Crystal record: Sc4ZrCu5 (P4/mmm)

The starting structure is a calculated one from the Alexandria database (agm003642866).

How was it computed?
r2SCAN: meta-GGA DFT (our DFT code), gave the structure
HSE06: hybrid DFT (our DFT code), at the r2SCAN geometry
PBEsol: plane-wave DFT (our DFT code), relaxed for itself
MACE-MPA-0: machine-learned potential, relaxed for itself

Computing times, on virtual CPUs of a shared Intel Xeon server
Method | k-points | One run
r2SCAN (our DFT code) | 10×10×2 | 1.7 min on 1 CPU
r2SCAN (VASP) | 10×10×2 | not given
PBEsol (our DFT code) | 10×10×2 | 68 s on 1 CPU
r2SCAN+rVV10 (our DFT code) | 10×10×2 | 58 s on 1 CPU
HSE06 (our DFT code) | 10×10×2 | 55 s on 8 CPUs
HISS (our DFT code) | 10×10×2 | 71 s on 8 CPUs
MACE-MPA-0 | n/a | under 1 s on 1 CPU
One run is the wall time to compute the 10-atom cell from scratch, at fixed geometry with those k-points, plus any analysis of its bands, orbitals and charges, which differs between methods.

HSE06 tends to make a metal's bands too wide and its moments too large, so a GGA is often nearer to measurement. The density of states is a broadened average over interpolated bands, and can be 20% or more from the value at the Fermi level itself.

Where are the atoms?
Tetragonal, P4/mmm (No. 123), with a = 3.225 Å, c = 16.379 Å
Sc 2g (0, 0, 0.2018), 2g (0, 0, 0.4007)
Cu 1d (1/2, 1/2, 1/2), 2h (1/2, 1/2, 0.1021), 2h (1/2, 1/2, 0.3010)
Zr 1a (0, 0, 0)

What does the calculation predict?
Property | r2SCAN | HSE06 | PBEsol | MACE-MPA-0
Formation energy (eV/atom) | −0.245 | n/a | −0.234 | −0.241
Volume per atom (Å³) | 17.03 | n/a | 16.58 | 17.36
Bulk modulus (GPa) | n/a | n/a | 103 | 84
Density of states at E_F (states/eV per atom) | 0.79 | 0.61 | 0.84 | n/a
Shear modulus (GPa) | n/a | n/a | 40 | 41
Debye temperature from elasticity (K) | n/a | n/a | 339 | 346
Highest phonon at Γ (cm⁻¹) | n/a | n/a | 242 | 162

It has no band gap in r2SCAN. It has none in HSE06 or HISS either.

What is known of its stability?
At 0 K, PBEsol finds no imaginary vibration at the zone centre, though MACE-MPA-0 finds it unstable, with imaginary vibration in a supercell of 40 atoms (down to 34i cm⁻¹).